Computed properties of NiZnTe (P4/nmm)

This crystal was modelled from NiCuTe (P4/nmm) by replacing Cu by Zn.

How was it computed?
Structure relaxed by r2SCAN in our DFT code. Relaxed separately: the hybrid HSE06 (our DFT code).

Computing times, on virtual CPUs of a shared AMD EPYC server
Method | k-points | One run
r2SCAN (our DFT code) | 9×9×7 | 53 s on 1 CPU
r2SCAN+rVV10 (our DFT code) | 9×9×7 | 39 s on 1 CPU
HSE06 (our DFT code) | 7×7×6 | 42 s on 4 CPUs
HISS (our DFT code) | 7×7×6 | 48 s on 4 CPUs
PBEsol+DMFT (w2dynamics) | 10×10×8 | not given
One run is the wall time to compute the 6-atom cell from scratch, at fixed geometry with those k-points, plus any analysis of its bands, orbitals and charges, which differs between methods. DMFT's k-points and times are for primitive cells, which can have fewer atoms, and one run covers its bands and all the iterations of its loop.

A machine-learned potential finds that this structure, once disturbed, distorts and gains at least 13 meV per atom. The properties listed below are for a state with no moment on Ni. The plasma energy is the unscreened one, from the bands' slopes on the Fermi surface, which was sampled on a fine grid of its own, and not on the k-mesh. It is not the plasmon's energy, which is shifted by transitions between bands. Among metals that have been measured, Drude fits to optical data mostly come within 10% of such values for simple and noble metals. They are up to about 40% lower for transition metals and their compounds, and lower still for strongly correlated ones. The mean over directions is a root mean square. The product ρλ of resistivity and mean free path follows from the Fermi surface alone, which was sampled on a fine grid of its own, and not on the k-mesh. It assumes one mean free path λ for all electrons, and gives neither ρ nor λ by itself. The smaller it is, the less resistivity a thin film's or wire's surfaces add. As a guide to real films it is rough: among metals that have been measured, fits to resistivity against thickness match it for some, and are larger for most, at times tenfold. The mean over directions is a harmonic one. HSE06 tends to make a metal's bands too wide and its moments too large, so a GGA is often nearer to measurement.

Where are the atoms?
The crystal is tetragonal (P4/nmm). Its primitive cell in extended XYZ format, in Å:
6
Lattice="4.2521 0 0 0 4.2521 0 0 0 5.7642" pbc="T T T"
Ni 0 0 0
Ni 2.126 2.126 0
Zn 2.126 0 1.389
Zn 0 2.126 4.375
Te 2.126 0 4.162
Te 0 2.126 1.602

What does the calculation predict?
Property | Method and value
Formation energy (eV/atom) | r2SCAN gives −0.108, HSE06 gives −0.241
Volume per atom (Å³) | r2SCAN gives 17.37, HSE06 gives 17.35
Drude plasma energy (mean over directions), in eV | r2SCAN gives 1.89
Resistivity times mean free path, ρλ (mean over directions), in 10⁻¹⁶ Ω m² | r2SCAN gives 52.6

It has no band gap in r2SCAN. It has none in HSE06 or HISS either. MS-PBEl in the program VASP has no result, as its relaxation didn't settle in 14 steps. Dynamical mean-field theory (PBEsol+DMFT in w2dynamics; U = 8.5 eV and J = 0.93 eV on Ni d; a static U of 2 eV on Te p) describes the paramagnet at 600 K. Such results depend on U and J, and some true Mott insulators stay metals. The paramagnet is a Fermi liquid. It has a mass enhancement of 1.2 and no large unscreened d moment.

What is known of its stability?
At 0 K, HSE06 finds no imaginary vibration at the zone centre, though the machine-learned potential MACE-MPA-0 finds it unstable, with imaginary vibration at the zone centre (down to 45i cm⁻¹).